Relaxed structures: Sr4CoCuAg2N2

In Sr4CoCuAg2N2, every Sr atom was replaced by Ca, Ba or Pb. Each began in the structure of Sr4CoCuAg2N2, and the atoms and the lattice relaxed within its symmetry.

Sr4CoCuAg2N2 (I4/mmm), spin-polarized, relaxed in r2SCAN (our DFT code) (doubtful: two programs disagree under PBEsol):
{"group": "I4/mmm", "cell": {"a": 7.659, "c": 7.35}, "sites": [["Ag", "4c", 0, 0.5, 0], ["Co", "2b", 0, 0, 0.5], ["Cu", "2a", 0, 0, 0], ["N", "4e", 0, 0, 0.2558], ["Sr", "8f", 0.25, 0.25, 0.25]]}

Sr4CoCuAg2N2 (I4/mmm), spin-polarized, relaxed in PBEsol (our DFT code) (doubtful: two programs disagree under PBEsol):
{"group": "I4/mmm", "cell": {"a": 7.591, "c": 7.197}, "sites": [["Ag", "4c", 0, 0.5, 0], ["Co", "2b", 0, 0, 0.5], ["Cu", "2a", 0, 0, 0], ["N", "4e", 0, 0, 0.2556], ["Sr", "8f", 0.25, 0.25, 0.25]]}

Sr4CoCuAg2N2 (I4/mmm), spin-polarized, relaxed in BEEF-vdW (VASP):
{"group": "I4/mmm", "cell": {"a": 7.754, "c": 7.491}, "sites": [["Ag", "4c", 0, 0.5, 0], ["Co", "2b", 0, 0, 0.5], ["Cu", "2a", 0, 0, 0], ["N", "4e", 0, 0, 0.2573], ["Sr", "8f", 0.25, 0.25, 0.25]]}

Sr4CoCuAg2N2 (I4/mmm), spin-polarized, relaxed in r2SCAN+rVV10 (our DFT code):
{"group": "I4/mmm", "cell": {"a": 7.61, "c": 7.326}, "sites": [["Ag", "4c", 0, 0.5, 0], ["Co", "2b", 0, 0, 0.5], ["Cu", "2a", 0, 0, 0], ["N", "4e", 0, 0, 0.2556], ["Sr", "8f", 0.25, 0.25, 0.25]]}

Sr4CoCuAg2N2 (I4/mmm), spin-polarized, relaxed in HISS (our DFT code):
{"group": "I4/mmm", "cell": {"a": 7.654, "c": 7.494}, "sites": [["Ag", "4c", 0, 0.5, 0], ["Co", "2b", 0, 0, 0.5], ["Cu", "2a", 0, 0, 0], ["N", "4e", 0, 0, 0.2555], ["Sr", "8f", 0.25, 0.25, 0.25]]}

Sr4CoCuAg2N2 (I4/mmm), spin-polarized, relaxed in HSE06 (our DFT code):
{"group": "I4/mmm", "cell": {"a": 7.674, "c": 7.472}, "sites": [["Ag", "4c", 0, 0.5, 0], ["Co", "2b", 0, 0, 0.5], ["Cu", "2a", 0, 0, 0], ["N", "4e", 0, 0, 0.2562], ["Sr", "8f", 0.25, 0.25, 0.25]]}

Ca4CoCuAg2N2 (I4/mmm), spin-polarized, relaxed in PBEsol (our DFT code) (doubtful: two programs disagree under PBEsol):
{"group": "I4/mmm", "cell": {"a": 7.04, "c": 7.229}, "sites": [["Ag", "4c", 0, 0.5, 0], ["Ca", "8f", 0.25, 0.25, 0.25], ["Co", "2b", 0, 0, 0.5], ["Cu", "2a", 0, 0, 0], ["N", "4e", 0, 0, 0.2545]]}

Ca4CoCuAg2N2 (I4/mmm), spin-polarized, relaxed in BEEF-vdW (VASP):
{"group": "I4/mmm", "cell": {"a": 7.201, "c": 7.477}, "sites": [["Ag", "4c", 0, 0.5, 0], ["Ca", "8f", 0.25, 0.25, 0.25], ["Co", "2b", 0, 0, 0.5], ["Cu", "2a", 0, 0, 0], ["N", "4e", 0, 0, 0.2567]]}

Ca4CoCuAg2N2 (I4/mmm), spin-polarized, relaxed in r2SCAN+rVV10 (our DFT code):
{"group": "I4/mmm", "cell": {"a": 7.059, "c": 7.318}, "sites": [["Ag", "4c", 0, 0.5, 0], ["Ca", "8f", 0.25, 0.25, 0.25], ["Co", "2b", 0, 0, 0.5], ["Cu", "2a", 0, 0, 0], ["N", "4e", 0, 0, 0.2554]]}

Ca4CoCuAg2N2 (I4/mmm), spin-polarized, relaxed in HSE06 (our DFT code):
{"group": "I4/mmm", "cell": {"a": 7.126, "c": 7.472}, "sites": [["Ag", "4c", 0, 0.5, 0], ["Ca", "8f", 0.25, 0.25, 0.25], ["Co", "2b", 0, 0, 0.5], ["Cu", "2a", 0, 0, 0], ["N", "4e", 0, 0, 0.2566]]}

Ba4CoCuAg2N2 (I4/mmm), relaxed in PBEsol (our DFT code) (doubtful: two programs disagree under PBEsol):
{"group": "I4/mmm", "cell": {"a": 8.092, "c": 7.121}, "sites": [["Ag", "4c", 0, 0.5, 0], ["Ba", "8f", 0.25, 0.25, 0.25], ["Co", "2b", 0, 0, 0.5], ["Cu", "2a", 0, 0, 0], ["N", "4e", 0, 0, 0.2555]]}

Ba4CoCuAg2N2 (I4/mmm), relaxed in BEEF-vdW (VASP):
{"group": "I4/mmm", "cell": {"a": 8.299, "c": 7.349}, "sites": [["Ag", "4c", 0, 0.5, 0], ["Ba", "8f", 0.25, 0.25, 0.25], ["Co", "2b", 0, 0, 0.5], ["Cu", "2a", 0, 0, 0], ["N", "4e", 0, 0, 0.2576]]}

Ba4CoCuAg2N2 (I4/mmm), relaxed in r2SCAN+rVV10 (our DFT code):
{"group": "I4/mmm", "cell": {"a": 8.166, "c": 7.146}, "sites": [["Ag", "4c", 0, 0.5, 0], ["Ba", "8f", 0.25, 0.25, 0.25], ["Co", "2b", 0, 0, 0.5], ["Cu", "2a", 0, 0, 0], ["N", "4e", 0, 0, 0.2559]]}

Ba4CoCuAg2N2 (I4/mmm), relaxed in HSE06 (our DFT code):
{"group": "I4/mmm", "cell": {"a": 8.269, "c": 7.189}, "sites": [["Ag", "4c", 0, 0.5, 0], ["Ba", "8f", 0.25, 0.25, 0.25], ["Co", "2b", 0, 0, 0.5], ["Cu", "2a", 0, 0, 0], ["N", "4e", 0, 0, 0.26]]}

Pb4CoCuAg2N2 (I4/mmm), relaxed in PBEsol (our DFT code) (doubtful: two programs disagree under PBEsol):
{"group": "I4/mmm", "cell": {"a": 7.503, "c": 6.916}, "sites": [["Ag", "4c", 0, 0.5, 0], ["Co", "2b", 0, 0, 0.5], ["Cu", "2a", 0, 0, 0], ["N", "4e", 0, 0, 0.2552], ["Pb", "8f", 0.25, 0.25, 0.25]]}

Pb4CoCuAg2N2 (I4/mmm), relaxed in BEEF-vdW (VASP):
{"group": "I4/mmm", "cell": {"a": 7.784, "c": 7.053}, "sites": [["Ag", "4c", 0, 0.5, 0], ["Co", "2b", 0, 0, 0.5], ["Cu", "2a", 0, 0, 0], ["N", "4e", 0, 0, 0.2568], ["Pb", "8f", 0.25, 0.25, 0.25]]}

Pb4CoCuAg2N2 (I4/mmm), relaxed in r2SCAN+rVV10 (our DFT code):
{"group": "I4/mmm", "cell": {"a": 7.562, "c": 6.905}, "sites": [["Ag", "4c", 0, 0.5, 0], ["Co", "2b", 0, 0, 0.5], ["Cu", "2a", 0, 0, 0], ["N", "4e", 0, 0, 0.2557], ["Pb", "8f", 0.25, 0.25, 0.25]]}

Pb4CoCuAg2N2 (I4/mmm), relaxed in HISS (our DFT code):
{"group": "I4/mmm", "cell": {"a": 7.728, "c": 6.847}, "sites": [["Ag", "4c", 0, 0.5, 0], ["Co", "2b", 0, 0, 0.5], ["Cu", "2a", 0, 0, 0], ["N", "4e", 0, 0, 0.2605], ["Pb", "8f", 0.25, 0.25, 0.25]]}

Pb4CoCuAg2N2 (I4/mmm), relaxed in HSE06 (our DFT code):
{"group": "I4/mmm", "cell": {"a": 7.695, "c": 6.891}, "sites": [["Ag", "4c", 0, 0.5, 0], ["Co", "2b", 0, 0, 0.5], ["Cu", "2a", 0, 0, 0], ["N", "4e", 0, 0, 0.259], ["Pb", "8f", 0.25, 0.25, 0.25]]}

Ca4CoCuAg2N2 (I4/mmm), held on the lattice of Sr4CoCuAg2N2, spin-polarized, relaxed in r2SCAN (our DFT code) (doubtful: two programs disagree under PBEsol):
{"group": "I4/mmm", "cell": {"a": 7.659, "c": 7.35}, "sites": [["Ag", "4c", 0, 0.5, 0], ["Ca", "8f", 0.25, 0.25, 0.25], ["Co", "2b", 0, 0, 0.5], ["Cu", "2a", 0, 0, 0], ["N", "4e", 0, 0, 0.2557]]}

Ca4CoCuAg2N2 (I4/mmm), held on the lattice of Sr4CoCuAg2N2, spin-polarized, relaxed in PBEsol (our DFT code) (doubtful: two programs disagree under PBEsol):
{"group": "I4/mmm", "cell": {"a": 7.591, "c": 7.197}, "sites": [["Ag", "4c", 0, 0.5, 0], ["Ca", "8f", 0.25, 0.25, 0.25], ["Co", "2b", 0, 0, 0.5], ["Cu", "2a", 0, 0, 0], ["N", "4e", 0, 0, 0.2558]]}

Ca4CoCuAg2N2 (I4/mmm), held on the lattice of Sr4CoCuAg2N2, spin-polarized, relaxed in BEEF-vdW (VASP):
{"group": "I4/mmm", "cell": {"a": 7.754, "c": 7.491}, "sites": [["Ag", "4c", 0, 0.5, 0], ["Ca", "8f", 0.25, 0.25, 0.25], ["Co", "2b", 0, 0, 0.5], ["Cu", "2a", 0, 0, 0], ["N", "4e", 0, 0, 0.2572]]}

Ca4CoCuAg2N2 (I4/mmm), held on the lattice of Sr4CoCuAg2N2, spin-polarized, relaxed in r2SCAN+rVV10 (our DFT code):
{"group": "I4/mmm", "cell": {"a": 7.61, "c": 7.326}, "sites": [["Ag", "4c", 0, 0.5, 0], ["Ca", "8f", 0.25, 0.25, 0.25], ["Co", "2b", 0, 0, 0.5], ["Cu", "2a", 0, 0, 0], ["N", "4e", 0, 0, 0.2555]]}

Ca4CoCuAg2N2 (I4/mmm), held on the lattice of Sr4CoCuAg2N2, spin-polarized, relaxed in HSE06 (our DFT code):
{"group": "I4/mmm", "cell": {"a": 7.674, "c": 7.472}, "sites": [["Ag", "4c", 0, 0.5, 0], ["Ca", "8f", 0.25, 0.25, 0.25], ["Co", "2b", 0, 0, 0.5], ["Cu", "2a", 0, 0, 0], ["N", "4e", 0, 0, 0.256]]}
